Computed properties of ZrTi7N4 (Imm2)

ZrTi7N4 was modelled from Hf2N (Pnnm) by replacing Hf by Zr, then replacing 87.5% of the Zr by Ti in an ordered pattern.

Method
Structure relaxed by r2SCAN in a DFT program. Relaxed separately: PBEsol and the machine-learned potential PET-OMat-S.

Computing times, on virtual CPUs of a shared AMD EPYC server
Method | k-points | One run
r2SCAN | 7×7×7 | 1.8 min on 1 CPU
PBEsol | 7×7×7 | 75 s on 1 CPU
PET-OMat-S | n/a | under 1 s on 1 CPU
One run is the wall time to compute the 12-atom cell from scratch, at fixed geometry with those k-points, plus any analysis of its bands, orbitals and charges, which differs between methods.

The density of states is a broadened average over interpolated bands, and can be 20% or more from the value at the Fermi level itself.

Structure
The crystal is orthorhombic (Imm2). Its primitive cell in extended XYZ format, in Å:
12
Lattice="5.0041 -0.0611 3.0606 -0.0611 5.0041 3.0606 0.0611 -5.0041 3.0606" pbc="T T T"
N 4.964 -0.021 9.131
N 4.964 -0.021 6.172
N 2.523 -2.523 4.591
N 2.54 2.403 4.591
Ti 1.538 -3.531 3.081
Ti 1.477 1.473 3.04
Ti 3.531 -1.538 3.081
Ti 3.531 -1.538 6.101
Ti 3.967 0.976 7.652
Ti 3.981 0.962 4.591
Ti 1.023 -1.023 4.591
Zr 1.051 -1.051 1.53

Properties
Formation energy (eV/atom): r2SCAN gives −1.428, PBEsol gives −1.431, PET-OMat-S gives −1.329
Volume per atom (Å³): r2SCAN gives 12.77, PBEsol gives 12.51, PET-OMat-S gives 12.93
Bulk modulus (GPa): PBEsol gives 212
Density of states within 0.4 eV of E_F (states/eV per atom): r2SCAN gives 0.47, PBEsol gives 0.52
Shear modulus (GPa): PBEsol gives 120
Debye temperature from elasticity (K): PBEsol gives 677

It has no band gap in r2SCAN, and the states at the Fermi level are mainly Ti d.

Stability
At 0 K, r2SCAN finds no imaginary vibration at the zone centre, though PET-OMat-S finds it unstable, with imaginary vibration at the zone centre (down to 130i cm⁻¹). Its r2SCAN energy of mixing from Zr2N and Ti2N in the P42/mnm structure is +31 meV/atom.